Relaxed structures: ZrSi2

In ZrSi2, one Zr atom in 10 was replaced by Na, V or W. All runs used one cell of 30 atoms, in which the atoms and the lattice relaxed.

Na substituting for Zr in ZrSi2 (C2/c), 1 in 10, relaxed in r2SCAN:
30
Lattice="-3.7021 0 -7.3382 7.3962 0 -3.6651 1.851 -7.4685 3.6691" pbc="T T T"
Zr 3.698 -1.573 -8.262
Zr 1.842 -5.898 -6.429
Zr 5.551 -5.898 -6.407
Si -0.007 -3.74 -6.422
Si 3.696 -3.725 -6.418
Si -1.838 -0.775 -6.418
Si 1.841 -0.746 -6.42
Si 5.552 -0.746 -6.416
Si -0.002 -6.713 -4.585
Si 3.703 -6.716 -4.593
Si -1.845 -3.718 -4.578
Si 1.841 -3.718 -4.593
Si 5.548 -3.722 -4.592
Zr -0.002 -1.586 -4.585
Zr 3.694 -1.573 -4.574
Zr 1.848 -5.897 -2.757
Si 3.677 -3.723 -2.76
Si 1.834 -0.775 -2.753
Na 5.547 -5.901 -2.749
Si 0.004 -3.74 -2.749
Si 7.417 -3.723 -2.738
Si 5.547 -0.768 -2.749
Si 0 -6.709 -0.921
Si 3.698 -6.709 -0.912
Si 7.391 -6.716 -0.905
Si 1.849 -3.726 -0.916
Si 5.547 -3.722 -0.905
Zr 0.01 -1.588 -0.907
Zr 3.688 -1.588 -0.925
Zr 1.85 -5.897 0.925

Na substituting for Zr in ZrSi2 (C2/c), 1 in 10, relaxed in PBEsol:
30
Lattice="-3.6912 0 -7.3234 7.3756 0 -3.6582 1.8456 -7.2926 3.6617" pbc="T T T"
Zr 3.687 -1.52 -8.245
Zr 1.836 -5.776 -6.414
Zr 5.536 -5.776 -6.397
Si -0.006 -3.649 -6.41
Si 3.686 -3.638 -6.405
Si -1.836 -0.796 -6.403
Si 1.837 -0.769 -6.408
Si 5.535 -0.769 -6.403
Si -0.002 -6.522 -4.576
Si 3.694 -6.505 -4.578
Si -1.838 -3.632 -4.567
Si 1.834 -3.632 -4.586
Si 5.535 -3.645 -4.577
Zr -0.002 -1.527 -4.576
Zr 3.685 -1.52 -4.566
Zr 1.841 -5.778 -2.755
Si 3.669 -3.638 -2.754
Na 5.532 -5.796 -2.744
Si 0.003 -3.649 -2.743
Si 7.394 -3.638 -2.734
Si 1.832 -0.796 -2.75
Si 5.532 -0.773 -2.744
Si 0.001 -6.506 -0.915
Si 3.687 -6.506 -0.914
Si 7.369 -6.505 -0.91
Si 1.844 -3.641 -0.915
Si 5.529 -3.645 -0.91
Zr 0.007 -1.532 -0.906
Zr 3.681 -1.532 -0.923
Zr 1.847 -5.778 0.926

Na substituting for Zr in ZrSi2 (C2/c), 1 in 10, relaxed in HSE06:
30
Lattice="-3.6979 0 -7.3214 7.3859 0 -3.6557 1.8489 -7.3961 3.6607" pbc="T T T"
Zr 3.692 -1.553 -8.243
Zr 1.839 -5.845 -6.414
Zr 5.542 -5.845 -6.391
Si -0.01 -3.703 -6.407
Si 3.691 -3.688 -6.403
Si -1.837 -0.786 -6.402
Si 1.839 -0.755 -6.405
Si 5.542 -0.755 -6.4
Si -0.002 -6.632 -4.575
Si 3.7 -6.628 -4.579
Si -1.841 -3.681 -4.565
Si 1.836 -3.681 -4.584
Si 5.539 -3.69 -4.578
Zr -0.002 -1.564 -4.575
Zr 3.689 -1.553 -4.562
Zr 1.845 -5.847 -2.752
Si 3.673 -3.691 -2.754
Na 5.539 -5.857 -2.742
Si 0.005 -3.703 -2.742
Si 7.406 -3.691 -2.729
Si 1.832 -0.786 -2.747
Si 5.539 -0.774 -2.742
Si -0.001 -6.62 -0.916
Si 3.694 -6.62 -0.911
Si 7.379 -6.628 -0.904
Si 1.846 -3.69 -0.914
Si 5.54 -3.69 -0.905
Zr 0.01 -1.569 -0.904
Zr 3.683 -1.569 -0.923
Zr 1.848 -5.847 0.924

V substituting for Zr in ZrSi2 (C2/c), 1 in 10, relaxed in r2SCAN:
30
Lattice="-3.6615 0 -7.2951 7.3324 0 -3.6523 1.8307 -7.3567 3.6475" pbc="T T T"
Zr 3.659 -1.585 -8.221
Zr 1.853 -5.815 -6.36
Zr 5.485 -5.815 -6.414
Si 0.011 -3.695 -6.387
Si 3.669 -3.696 -6.387
Si -1.844 -0.754 -6.37
Si 1.878 -0.748 -6.379
Si 5.459 -0.748 -6.394
Si 0.002 -6.602 -4.561
Si -1.83 -3.686 -4.565
Si 1.834 -3.686 -4.556
Zr 3.678 -1.585 -4.552
Zr 0.002 -1.547 -4.561
Si 3.741 -6.528 -4.504
Si 5.501 -3.737 -4.526
Si 1.849 -0.754 -2.751
Zr 1.827 -5.82 -2.716
V 5.499 -5.701 -2.739
Si -0.007 -3.695 -2.734
Si 3.699 -3.733 -2.733
Si 7.299 -3.733 -2.746
Si 5.499 -0.708 -2.739
Si 3.747 -6.538 -0.954
Si 7.257 -6.528 -0.974
Si 5.497 -3.737 -0.953
Si -0.081 -6.538 -0.872
Si 1.833 -3.678 -0.913
Zr -0.015 -1.569 -0.915
Zr 3.681 -1.569 -0.911
Zr 1.84 -5.82 0.89

V substituting for Zr in ZrSi2 (C2/c), 1 in 10, relaxed in PBEsol:
30
Lattice="-3.6488 0 -7.2818 7.3048 0 -3.6445 1.8244 -7.208 3.6409" pbc="T T T"
Zr 3.644 -1.531 -8.205
Zr 5.463 -5.714 -6.402
Si 0.013 -3.616 -6.374
Si 3.654 -3.617 -6.374
Si -1.837 -0.775 -6.363
Si 1.866 -0.768 -6.366
Si 5.442 -0.768 -6.382
Zr 1.846 -5.714 -6.347
Si 0.002 -6.434 -4.552
Si -1.824 -3.611 -4.559
Zr 0.002 -1.496 -4.552
Si 3.724 -6.365 -4.494
Si 5.478 -3.663 -4.519
Si 1.828 -3.611 -4.545
Zr 3.664 -1.531 -4.544
Zr 1.818 -5.717 -2.711
V 5.479 -5.621 -2.733
Si 3.686 -3.656 -2.726
Si 7.271 -3.656 -2.741
Si -0.009 -3.616 -2.731
Si 1.84 -0.775 -2.741
Si 5.479 -0.727 -2.733
Si 3.73 -6.375 -0.951
Si 7.233 -6.365 -0.973
Si -0.078 -6.375 -0.871
Si 5.479 -3.663 -0.947
Si 1.826 -3.603 -0.911
Zr -0.018 -1.52 -0.914
Zr 3.67 -1.52 -0.909
Zr 1.835 -5.717 0.889

V substituting for Zr in ZrSi2 (C2/c), 1 in 10, relaxed in HSE06:
30
Lattice="-3.6547 0 -7.2758 7.3188 0 -3.6426 1.8274 -7.2922 3.6379" pbc="T T T"
Zr 3.652 -1.567 -8.198
Zr 5.474 -5.769 -6.399
Si 0.011 -3.663 -6.37
Si 3.662 -3.664 -6.37
Si -1.842 -0.765 -6.354
Si 1.875 -0.76 -6.362
Si 5.449 -0.76 -6.378
Zr 1.85 -5.769 -6.341
Si -1.827 -3.653 -4.553
Si 0.002 -6.527 -4.549
Si 3.738 -6.449 -4.488
Si 1.831 -3.653 -4.544
Si 5.491 -3.709 -4.512
Zr 3.672 -1.567 -4.541
Zr 0.002 -1.528 -4.549
Zr 1.821 -5.773 -2.708
V 5.489 -5.66 -2.732
Si -0.007 -3.663 -2.727
Si 3.691 -3.7 -2.725
Si 7.287 -3.7 -2.738
Si 1.847 -0.765 -2.743
Si 5.489 -0.718 -2.732
Si 3.744 -6.46 -0.955
Si 7.24 -6.449 -0.976
Si 5.488 -3.709 -0.952
Si -0.084 -6.46 -0.866
Si 1.83 -3.646 -0.911
Zr -0.015 -1.552 -0.913
Zr 3.675 -1.552 -0.909
Zr 1.839 -5.773 0.886

W substituting for Zr in ZrSi2 (C2/c), 1 in 10, relaxed in r2SCAN:
30
Lattice="-3.6624 0 -7.2944 7.3306 0 -3.6501 1.8312 -7.3816 3.6472" pbc="T T T"
Zr 3.658 -1.597 -8.219
Zr 1.855 -5.831 -6.366
Zr 5.479 -5.831 -6.403
Si 0.009 -3.712 -6.389
Si 3.667 -3.713 -6.385
Si -1.847 -0.753 -6.374
Si 1.872 -0.777 -6.377
Si 5.462 -0.777 -6.393
Si 0.001 -6.615 -4.56
Si -1.831 -3.701 -4.561
Si 1.834 -3.701 -4.558
Zr 0.001 -1.561 -4.56
Zr 3.676 -1.597 -4.551
Si 3.727 -6.572 -4.505
Si 5.502 -3.724 -4.537
Zr 1.828 -5.833 -2.711
W 5.498 -5.677 -2.738
Si -0.006 -3.712 -2.73
Si 3.679 -3.719 -2.734
Si 7.317 -3.719 -2.741
Si 1.85 -0.753 -2.745
Si 5.498 -0.721 -2.738
Si 3.734 -6.58 -0.951
Si 7.269 -6.572 -0.971
Si -0.068 -6.58 -0.874
Si 1.833 -3.689 -0.913
Si 5.494 -3.724 -0.938
Zr -0.014 -1.575 -0.915
Zr 3.679 -1.575 -0.91
Zr 1.837 -5.833 0.886

W substituting for Zr in ZrSi2 (C2/c), 1 in 10, relaxed in PBEsol:
30
Lattice="-3.6535 0 -7.2891 7.3065 0 -3.6443 1.8267 -7.225 3.6445" pbc="T T T"
Zr 3.644 -1.537 -8.207
Zr 1.845 -5.726 -6.362
Zr 5.462 -5.726 -6.393
Si 0.007 -3.628 -6.381
Si 3.653 -3.629 -6.378
Si -1.841 -0.774 -6.374
Si 1.857 -0.796 -6.37
Si 5.449 -0.796 -6.385
Si 0 -6.437 -4.556
Si -1.827 -3.622 -4.557
Si 1.827 -3.622 -4.554
Zr 0 -1.505 -4.556
Si 3.706 -6.405 -4.505
Si 5.481 -3.644 -4.535
Zr 3.662 -1.537 -4.548
Zr 1.822 -5.725 -2.711
W 5.48 -5.598 -2.733
Si -0.007 -3.628 -2.73
Si 3.667 -3.635 -2.729
Si 7.292 -3.635 -2.737
Si 1.841 -0.774 -2.737
Si 5.48 -0.745 -2.733
Si 7.254 -6.405 -0.962
Si -0.06 -6.413 -0.879
Si 3.714 -6.413 -0.943
Si 1.827 -3.61 -0.911
Si 5.479 -3.644 -0.931
Zr -0.016 -1.522 -0.915
Zr 3.669 -1.522 -0.908
Zr 1.831 -5.725 0.889

W substituting for Zr in ZrSi2 (C2/c), 1 in 10, relaxed in HSE06:
30
Lattice="-3.6588 0 -7.2767 7.3214 0 -3.6403 1.8294 -7.3178 3.6384" pbc="T T T"
Zr 3.653 -1.577 -8.197
Zr 1.852 -5.786 -6.352
Zr 5.471 -5.786 -6.385
Si 0.009 -3.681 -6.374
Si 3.662 -3.68 -6.369
Si -1.846 -0.766 -6.36
Si 1.868 -0.791 -6.36
Si 5.456 -0.791 -6.377
Si 0.001 -6.538 -4.548
Si 3.72 -6.498 -4.494
Si -1.83 -3.668 -4.549
Si 1.832 -3.668 -4.547
Si 5.495 -3.69 -4.526
Zr 3.671 -1.577 -4.54
Zr 0.001 -1.543 -4.548
Zr 1.825 -5.787 -2.703
W 5.491 -5.636 -2.73
Si -0.007 -3.681 -2.722
Si 3.672 -3.683 -2.728
Si 7.31 -3.683 -2.733
Si 1.848 -0.766 -2.736
Si 5.491 -0.736 -2.73
Si 7.262 -6.498 -0.967
Si -0.067 -6.507 -0.873
Si 3.727 -6.507 -0.947
Si 1.83 -3.655 -0.91
Si 5.487 -3.69 -0.935
Zr -0.014 -1.556 -0.913
Zr 3.674 -1.556 -0.907
Zr 1.836 -5.787 0.883
